Relaxed structures: YNi3Ga2

In YNi3Ga2, one Y atom in 6 (6-fold site) was replaced by Ca or Sc. All runs used one cell of 36 atoms, in which the atoms and the lattice relaxed.

YNi3Ga2 (P6/mmm), relaxed in r2SCAN:
{"group": "P6/mmm", "cell": {"a": 8.859, "c": 3.884}, "sites": [["Ga", "6k", 0, 0.3158, 0.5], ["Ni", "3f", 0, 0.5, 0], ["Ni", "6l", 0.1797, 0.3595, 0], ["Y", "1a", 0, 0, 0], ["Y", "2d", "1/3", "2/3", 0.5]]}

YNi3Ga2 (P6/mmm), relaxed in PBEsol:
{"group": "P6/mmm", "cell": {"a": 8.806, "c": 3.874}, "sites": [["Ga", "6k", 0, 0.3164, 0.5], ["Ni", "3f", 0, 0.5, 0], ["Ni", "6l", 0.18, 0.36, 0], ["Y", "1a", 0, 0, 0], ["Y", "2d", "1/3", "2/3", 0.5]]}

YNi3Ga2 (P6/mmm), relaxed in r2SCAN+rVV10:
{"group": "P6/mmm", "cell": {"a": 8.824, "c": 3.874}, "sites": [["Ga", "6k", 0, 0.3157, 0.5], ["Ni", "3f", 0, 0.5, 0], ["Ni", "6l", 0.1799, 0.3597, 0], ["Y", "1a", 0, 0, 0], ["Y", "2d", "1/3", "2/3", 0.5]]}

YNi3Ga2 (P6/mmm), relaxed in HSE06:
{"group": "P6/mmm", "cell": {"a": 8.888, "c": 3.885}, "sites": [["Ga", "6k", 0, 0.3168, 0.5], ["Ni", "3f", 0, 0.5, 0], ["Ni", "6l", 0.179, 0.358, 0], ["Y", "1a", 0, 0, 0], ["Y", "2d", "1/3", "2/3", 0.5]]}

YNi3Ga2 (P6/mmm), relaxed in HISS:
{"group": "P6/mmm", "cell": {"a": 8.868, "c": 3.855}, "sites": [["Ga", "6k", 0, 0.3169, 0.5], ["Ni", "3f", 0, 0.5, 0], ["Ni", "6l", 0.1786, 0.3572, 0], ["Y", "1a", 0, 0, 0], ["Y", "2d", "1/3", "2/3", 0.5]]}

Ca substituting for Y (6-fold site) in YNi3Ga2 (P6/mmm), 1 in 6, relaxed in r2SCAN:
{"group": "P6/mmm", "cell": {"a": 8.896, "c": 7.716}, "sites": [["Ca", "1a", 0, 0, 0], ["Ga", "12n", 0, 0.3174, 0.2492], ["Ni", "3f", 0, 0.5, 0], ["Ni", "3g", 0, 0.5, 0.5], ["Ni", "6l", 0.1815, 0.363, 0], ["Ni", "6m", 0.1789, 0.3579, 0.5], ["Y", "1b", 0, 0, 0.5], ["Y", "4h", "1/3", "2/3", 0.2484]]}

Ca substituting for Y (6-fold site) in YNi3Ga2 (P6/mmm), 1 in 6, relaxed in PBEsol:
{"group": "P6/mmm", "cell": {"a": 8.842, "c": 7.701}, "sites": [["Ca", "1a", 0, 0, 0], ["Ga", "12n", 0, 0.3177, 0.2492], ["Ni", "3f", 0, 0.5, 0], ["Ni", "3g", 0, 0.5, 0.5], ["Ni", "6l", 0.1819, 0.3638, 0], ["Ni", "6m", 0.1793, 0.3585, 0.5], ["Y", "1b", 0, 0, 0.5], ["Y", "4h", "1/3", "2/3", 0.2484]]}

Ca substituting for Y (6-fold site) in YNi3Ga2 (P6/mmm), 1 in 6, relaxed in r2SCAN+rVV10:
{"group": "P6/mmm", "cell": {"a": 8.86, "c": 7.697}, "sites": [["Ca", "1a", 0, 0, 0], ["Ga", "12n", 0, 0.3171, 0.2492], ["Ni", "3f", 0, 0.5, 0], ["Ni", "3g", 0, 0.5, 0.5], ["Ni", "6l", 0.1815, 0.363, 0], ["Ni", "6m", 0.1791, 0.3582, 0.5], ["Y", "1b", 0, 0, 0.5], ["Y", "4h", "1/3", "2/3", 0.2484]]}

Ca substituting for Y (6-fold site) in YNi3Ga2 (P6/mmm), 1 in 6, relaxed in HSE06:
{"group": "P6/mmm", "cell": {"a": 8.94, "c": 7.701}, "sites": [["Ca", "1a", 0, 0, 0], ["Ga", "12n", 0, 0.3184, 0.2491], ["Ni", "3f", 0, 0.5, 0], ["Ni", "3g", 0, 0.5, 0.5], ["Ni", "6l", 0.1814, 0.3629, 0], ["Ni", "6m", 0.1782, 0.3564, 0.5], ["Y", "1b", 0, 0, 0.5], ["Y", "4h", "1/3", "2/3", 0.2482]]}

Sc substituting for Y (6-fold site) in YNi3Ga2 (P6/mmm), 1 in 6, relaxed in r2SCAN:
{"group": "P6/mmm", "cell": {"a": 8.818, "c": 7.773}, "sites": [["Ga", "12n", 0, 0.3147, 0.25], ["Ni", "3f", 0, 0.5, 0], ["Ni", "3g", 0, 0.5, 0.5], ["Ni", "6l", 0.1744, 0.3488, 0], ["Ni", "6m", 0.1801, 0.3603, 0.5], ["Sc", "1a", 0, 0, 0], ["Y", "1b", 0, 0, 0.5], ["Y", "4h", "1/3", "2/3", 0.2466]]}

Sc substituting for Y (6-fold site) in YNi3Ga2 (P6/mmm), 1 in 6, relaxed in PBEsol:
{"group": "P6/mmm", "cell": {"a": 8.768, "c": 7.754}, "sites": [["Ga", "12n", 0, 0.3153, 0.25], ["Ni", "3f", 0, 0.5, 0], ["Ni", "3g", 0, 0.5, 0.5], ["Ni", "6l", 0.1749, 0.3498, 0], ["Ni", "6m", 0.1804, 0.3608, 0.5], ["Sc", "1a", 0, 0, 0], ["Y", "1b", 0, 0, 0.5], ["Y", "4h", "1/3", "2/3", 0.2467]]}

Sc substituting for Y (6-fold site) in YNi3Ga2 (P6/mmm), 1 in 6, relaxed in r2SCAN+rVV10:
{"group": "P6/mmm", "cell": {"a": 8.784, "c": 7.753}, "sites": [["Ga", "12n", 0, 0.3145, 0.25], ["Ni", "3f", 0, 0.5, 0], ["Ni", "3g", 0, 0.5, 0.5], ["Ni", "6l", 0.1746, 0.3492, 0], ["Ni", "6m", 0.1803, 0.3606, 0.5], ["Sc", "1a", 0, 0, 0], ["Y", "1b", 0, 0, 0.5], ["Y", "4h", "1/3", "2/3", 0.2466]]}

Sc substituting for Y (6-fold site) in YNi3Ga2 (P6/mmm), 1 in 6, relaxed in HSE06:
{"group": "P6/mmm", "cell": {"a": 8.853, "c": 7.768}, "sites": [["Ga", "12n", 0, 0.3154, 0.2499], ["Ni", "3f", 0, 0.5, 0], ["Ni", "3g", 0, 0.5, 0.5], ["Ni", "6l", 0.1738, 0.3476, 0], ["Ni", "6m", 0.1795, 0.359, 0.5], ["Sc", "1a", 0, 0, 0], ["Y", "1b", 0, 0, 0.5], ["Y", "4h", "1/3", "2/3", 0.2467]]}

Sc substituting for Y (6-fold site) in YNi3Ga2 (P6/mmm), 1 in 6, relaxed in HISS:
{"group": "P6/mmm", "cell": {"a": 8.832, "c": 7.708}, "sites": [["Ga", "12n", 0, 0.3155, 0.2498], ["Ni", "3f", 0, 0.5, 0], ["Ni", "3g", 0, 0.5, 0.5], ["Ni", "6l", 0.1734, 0.3468, 0], ["Ni", "6m", 0.1791, 0.3583, 0.5], ["Sc", "1a", 0, 0, 0], ["Y", "1b", 0, 0, 0.5], ["Y", "4h", "1/3", "2/3", 0.2466]]}
